Relaxed structures: BaV3O8

In BaV3O8, one V atom in 12 (site 1 of 3) was replaced by Mn or Pb. All runs used one cell of 48 atoms, in which the atoms and the lattice relaxed.

Mn substituting for V (site 1 of 3) in BaV3O8 (P21/m), 1 in 12, spin-polarized, relaxed in r2SCAN:
48
Lattice="-7.4086 5.5067 0.0052 -7.4086 -5.5067 0.0052 4.9876 0 7.9017" pbc="T T T"
O -10.659 -1.377 0.085
O -3.179 -1.377 0.131
O -6.285 -1.377 0.48
O -6.352 4.13 0.621
V -8.254 -4.139 1.071
V -8.254 1.386 1.071
V -4.751 -4.139 1.448
V -4.751 1.386 1.448
O -6.509 -4.106 1.502
O -6.509 1.353 1.502
O -8.928 -2.723 1.752
O -8.928 -0.03 1.752
O -1.529 -0.001 1.821
O -8.937 2.755 1.826
V -10.232 -1.377 2.247
V -2.849 -1.377 2.234
O -4.251 -2.765 2.377
O -11.626 0.005 2.397
O -4.251 0.012 2.377
O -4.218 2.748 2.392
Ba -6.736 -1.377 3.063
Ba -6.798 4.13 3.186
O -9.777 -1.377 3.822
O -2.459 -1.377 3.83
O -7.38 1.33 4.079
O 0.029 1.423 4.074
Ba -3.097 -4.209 4.758
Ba -3.097 1.455 4.758
O 1.76 0.018 5.55
O -5.602 -2.753 5.55
O -5.602 -0.001 5.55
O -5.648 2.736 5.555
V -7.02 1.314 5.673
V 0.388 1.44 5.668
O -0.877 -2.768 6.064
O -0.877 0.015 6.064
O -8.31 0.135 6.161
O -0.901 2.618 6.155
O -3.383 4.13 6.344
O -3.325 -1.377 6.431
V -5.071 -1.377 6.477
V -5.08 4.13 6.474
V -1.558 -1.377 6.781
Mn -1.488 4.13 6.893
O -3.499 -4.151 7.364
O -3.499 1.397 7.364
O -6.58 1.38 7.836
O 0.828 1.374 7.831

Mn substituting for V (site 1 of 3) in BaV3O8 (P21/m), 1 in 12, spin-polarized, relaxed in PBEsol:
48
Lattice="-7.3679 5.4768 0.0319 -7.3679 -5.4768 0.0319 4.9317 0 7.8257" pbc="T T T"
O -10.587 -1.369 0.134
O -3.167 -1.369 0.13
O -6.286 -1.369 0.543
O -6.31 4.108 0.644
V -8.206 -4.11 1.097
V -8.206 1.372 1.097
O -6.467 -4.09 1.529
V -4.71 -4.115 1.455
O -6.467 1.352 1.529
V -4.71 1.377 1.455
O -8.896 -2.701 1.793
O -8.896 -0.038 1.793
O -1.531 -0.021 1.792
O -8.899 2.759 1.824
V -2.815 -1.369 2.236
V -10.167 -1.369 2.284
O -4.193 -2.738 2.384
O -11.536 -0.004 2.431
O -4.193 0 2.384
O -4.168 2.742 2.399
Ba -6.704 -1.369 3.09
Ba -6.773 4.108 3.194
O -2.394 -1.369 3.825
O -9.716 -1.369 3.863
O -7.427 1.33 4.047
O -0.059 1.409 4.015
Ba -3.08 -4.199 4.757
Ba -3.08 1.46 4.757
O -5.626 -2.735 5.499
O -5.626 -0.003 5.499
O 1.727 0.018 5.464
O -5.641 2.72 5.496
V -7.012 1.321 5.637
V 0.356 1.418 5.605
O -0.89 -2.76 6.05
O -0.89 0.022 6.05
O -0.965 2.611 6.123
O -8.333 0.127 6.155
O -3.367 4.108 6.308
V -5.082 -1.369 6.434
O -3.336 -1.369 6.356
V -5.073 4.108 6.426
V -1.586 -1.369 6.755
Mn -1.5 4.108 6.846
O -3.52 -4.101 7.313
O -3.52 1.363 7.313
O -6.572 1.366 7.786
O 0.796 1.372 7.754
